Computed properties of SnGa4Te7 (P-3m1)

SnGa4Te7 was derived from GeGa4Te7 (P-3m1; itself made from GeBi4Te7 by substitution) by replacing Ge by Sn.

PBE+D3(BJ): plane-wave DFT (VASP), gave the structure

Computing times, on virtual CPUs of a shared server
Method | k-points | One run
PBE+D3(BJ) (VASP) | 9×9×2 | 2.7 min on 4 CPUs
One run is the wall time to compute the 12-atom cell from scratch, at fixed geometry with those k-points, plus any analysis of its bands, orbitals and charges, which differs between methods.

A machine-learned potential finds that this structure, once disturbed, distorts and gains at least 15 meV per atom. The density of states is a broadened average over interpolated bands, and can be 20% or more from the value at the Fermi level itself. The k-mesh alone can make changes of about 3% in the density of states, so its trend here is hardly resolved.

{"space_group": "P-3m1 (No. 164)", "abc_angstrom": [4.109, 4.109, 21.948], "angles": [90, 90, 120], "sites": [["Ga", "2d", 0.6667, 0.3333, 0.173], ["Ga", "2d", 0.6667, 0.3333, 0.4188], ["Sn", "1a", 0, 0, 0], ["Te", "2d", 0.3333, 0.6667, 0.0866], ["Te", "1b", 0, 0, 0.5], ["Te", "2c", 0, 0, 0.2359], ["Te", "2d", 0.3333, 0.6667, 0.3543]]}

Method | Formation energy (eV/atom) | Volume per atom (Å³) | Density of states within 0.4 eV of E_F (states/eV per atom)
PBE+D3(BJ) | −0.200 | 26.74 | 0.43

It has no band gap in PBE+D3(BJ), and the states at the Fermi level are mainly Te p.